Relaxed structures: BaTa2O6

One point defect at a time was put into BaTa2O6: O vacancy (6-fold site); O vacancy (4-fold site). The perfect cell has 36 atoms. Its lattice was held, and the atoms relaxed.

BaTa2O6 (P4/mmm), relaxed in r2SCAN+rVV10:
{"group": "P4/mmm", "cell": {"a": 3.958, "c": 8.068}, "sites": [["Ba", "1a", 0, 0, 0], ["O", "1c", 0.5, 0.5, 0], ["O", "1d", 0.5, 0.5, 0.5], ["O", "4i", 0, 0.5, 0.2427], ["Ta", "2h", 0.5, 0.5, 0.2648]]}

A neutral O vacancy (6-fold site) in BaTa2O6 (P4/mmm), 36-atom cell, spin-polarized, relaxed in r2SCAN:
{"group": "I4/mmm", "cell": {"a": 7.934, "c": 16.161}, "sites": [["Ba", "8h", 0.2479, 0.2479, 0], ["O", "2b", 0, 0, 0.5], ["O", "4c", 0, 0.5, 0], ["O", "4d", 0, 0.5, 0.25], ["O", "4e", 0, 0, 0.2545], ["O", "16n", 0, 0.2462, 0.1198], ["O", "16n", 0, 0.2506, 0.3792], ["Ta", "4e", 0, 0, 0.1423], ["Ta", "4e", 0, 0, 0.3737], ["Ta", "8g", 0, 0.5, 0.1317]]}

A neutral O vacancy (6-fold site) in BaTa2O6 (P4/mmm), 36-atom cell, spin-polarized, relaxed in PBEsol:
{"group": "I4/mmm", "cell": {"a": 7.92, "c": 16.102}, "sites": [["Ba", "8h", 0.2487, 0.2487, 0], ["O", "2b", 0, 0, 0.5], ["O", "4c", 0, 0.5, 0], ["O", "4d", 0, 0.5, 0.25], ["O", "4e", 0, 0, 0.254], ["O", "16n", 0, 0.2462, 0.1185], ["O", "16n", 0, 0.2505, 0.3796], ["Ta", "4e", 0, 0, 0.141], ["Ta", "4e", 0, 0, 0.3738], ["Ta", "8g", 0, 0.5, 0.131]]}

A neutral O vacancy (6-fold site) in BaTa2O6 (P4/mmm), 36-atom cell, spin-polarized, relaxed in r2SCAN+rVV10:
{"group": "I4/mmm", "cell": {"a": 7.915, "c": 16.136}, "sites": [["Ba", "8h", 0.248, 0.248, 0.5], ["O", "2a", 0, 0, 0], ["O", "4c", 0, 0.5, 0], ["O", "4d", 0, 0.5, 0.25], ["O", "4e", 0, 0, 0.2456], ["O", "16n", 0, 0.2463, 0.3805], ["O", "16n", 0, 0.2506, 0.1207], ["Ta", "4e", 0, 0, 0.1264], ["Ta", "4e", 0, 0, 0.3579], ["Ta", "8g", 0, 0.5, 0.1317]]}

A neutral O vacancy (4-fold site) in BaTa2O6 (P4/mmm), 36-atom cell, spin-polarized, relaxed in r2SCAN:
{"group": "Imm2", "cell": {"a": 7.934, "b": 7.934, "c": 16.161}, "sites": [["Ba", "4c", 0.2479, 0, 0.249], ["Ba", "4c", 0.249, 0.5, 0.2484], ["O", "2a", 0, 0, 0.1296], ["O", "2a", 0, 0, 0.3719], ["O", "2a", 0, 0, 0.6276], ["O", "2b", 0, 0.5, 0.1247], ["O", "2b", 0, 0.5, 0.3704], ["O", "2b", 0, 0.5, 0.6313], ["O", "2b", 0, 0.5, 0.8708], ["O", "4d", 0, 0.2357, 0.999], ["O", "4d", 0, 0.2436, 0.7531], ["O", "4d", 0, 0.2505, 0.2498], ["O", "4d", 0, 0.2525, 0.5001], ["O", "8e", 0.2475, 0.2439, 0.8726], ["O", "8e", 0.2498, 0.2504, 0.6289], ["Ta", "4d", 0, 0.2489, 0.1176], ["Ta", "4d", 0, 0.2498, 0.6168], ["Ta", "4d", 0, 0.2514, 0.382], ["Ta", "4d", 0, 0.2589, 0.8826]]}

A neutral O vacancy (4-fold site) in BaTa2O6 (P4/mmm), 36-atom cell, spin-polarized, relaxed in PBEsol:
{"group": "Imm2", "cell": {"a": 7.92, "b": 7.92, "c": 16.102}, "sites": [["Ba", "4c", 0.2474, 0.5, 0.2489], ["Ba", "4c", 0.2485, 0, 0.248], ["O", "2a", 0, 0, 0.1254], ["O", "2a", 0, 0, 0.3693], ["O", "2a", 0, 0, 0.6329], ["O", "2a", 0, 0, 0.8695], ["O", "2b", 0, 0.5, 0.1304], ["O", "2b", 0, 0.5, 0.3711], ["O", "2b", 0, 0.5, 0.6284], ["O", "4d", 0, 0.2473, 0.5001], ["O", "4d", 0, 0.2497, 0.2496], ["O", "4d", 0, 0.2576, 0.7529], ["O", "4d", 0, 0.265, 0.9989], ["O", "8e", 0.2474, 0.2568, 0.8722], ["O", "8e", 0.2499, 0.2495, 0.6292], ["Ta", "4d", 0, 0.2411, 0.8821], ["Ta", "4d", 0, 0.2486, 0.3817], ["Ta", "4d", 0, 0.2502, 0.6178], ["Ta", "4d", 0, 0.2512, 0.1183]]}

A neutral O vacancy (4-fold site) in BaTa2O6 (P4/mmm), 36-atom cell, spin-polarized, relaxed in r2SCAN+rVV10:
{"group": "Imm2", "cell": {"a": 7.915, "b": 7.915, "c": 16.136}, "sites": [["Ba", "4c", 0.2481, 0, 0.7492], ["Ba", "4c", 0.2488, 0.5, 0.7483], ["O", "2a", 0, 0, 0.1277], ["O", "2a", 0, 0, 0.63], ["O", "2a", 0, 0, 0.8718], ["O", "2b", 0, 0.5, 0.1316], ["O", "2b", 0, 0.5, 0.371], ["O", "2b", 0, 0.5, 0.6244], ["O", "2b", 0, 0.5, 0.8703], ["O", "4d", 0, 0.2342, 0.499], ["O", "4d", 0, 0.2435, 0.2531], ["O", "4d", 0, 0.2506, 0.7498], ["O", "4d", 0, 0.2526, 0], ["O", "8e", 0.2475, 0.2437, 0.3724], ["O", "8e", 0.2498, 0.2505, 0.129], ["Ta", "4d", 0, 0.2487, 0.6176], ["Ta", "4d", 0, 0.2498, 0.1169], ["Ta", "4d", 0, 0.2514, 0.8819], ["Ta", "4d", 0, 0.2583, 0.3825]]}
